Relaxed structures: GaAl2P3

In GaAl2P3, every P atom was replaced by N or As. Each began in the structure of GaAl2P3, and the atoms and the lattice relaxed within its symmetry.

GaAl2P3 (I-4m2), relaxed in optB88-vdW (CP2K):
{"group": "I-4m2", "cell": {"a": 3.896, "c": 16.498}, "sites": [["Al", "4e", 0, 0, 0.1668], ["Ga", "2b", 0, 0, 0.5], ["P", "2c", 0, 0.5, 0.25], ["P", "4f", 0, 0.5, 0.5844]]}

GaAl2N3 (I-4m2), relaxed in optB88-vdW (CP2K):
{"group": "I-4m2", "cell": {"a": 3.151, "c": 13.322}, "sites": [["Al", "4e", 0, 0, 0.1689], ["Ga", "2b", 0, 0, 0.5], ["N", "2c", 0, 0.5, 0.25], ["N", "4f", 0, 0.5, 0.5891]]}

GaAl2As3 (I-4m2), relaxed in PBEsol+D3(BJ) (GPAW):
{"group": "I-4m2", "cell": {"a": 3.988, "c": 16.881}, "sites": [["Al", "4e", 0, 0, 0.1667], ["As", "2c", 0, 0.5, 0.25], ["As", "4f", 0, 0.5, 0.5838], ["Ga", "2b", 0, 0, 0.5]]}

GaAl2As3 (I-4m2), relaxed in optB88-vdW (CP2K):
{"group": "I-4m2", "cell": {"a": 4.068, "c": 17.216}, "sites": [["Al", "4e", 0, 0, 0.1669], ["As", "2c", 0, 0.5, 0.25], ["As", "4f", 0, 0.5, 0.5845], ["Ga", "2b", 0, 0, 0.5]]}

GaAl2As3 (I-4m2), held on the lattice of GaAl2P3, relaxed in PBEsol (VASP):
{"group": "I-4m2", "cell": {"a": 3.863, "c": 16.369}, "sites": [["Al", "4e", 0, 0, 0.1665], ["As", "2c", 0, 0.5, 0.25], ["As", "4f", 0, 0.5, 0.5832], ["Ga", "2b", 0, 0, 0.5]]}

GaAl2As3 (I-4m2), held on the lattice of GaAl2P3, relaxed in optB88-vdW (CP2K):
{"group": "I-4m2", "cell": {"a": 3.896, "c": 16.499}, "sites": [["Al", "4e", 0, 0, 0.1669], ["As", "2c", 0, 0.5, 0.25], ["As", "4f", 0, 0.5, 0.5844], ["Ga", "2b", 0, 0, 0.5]]}
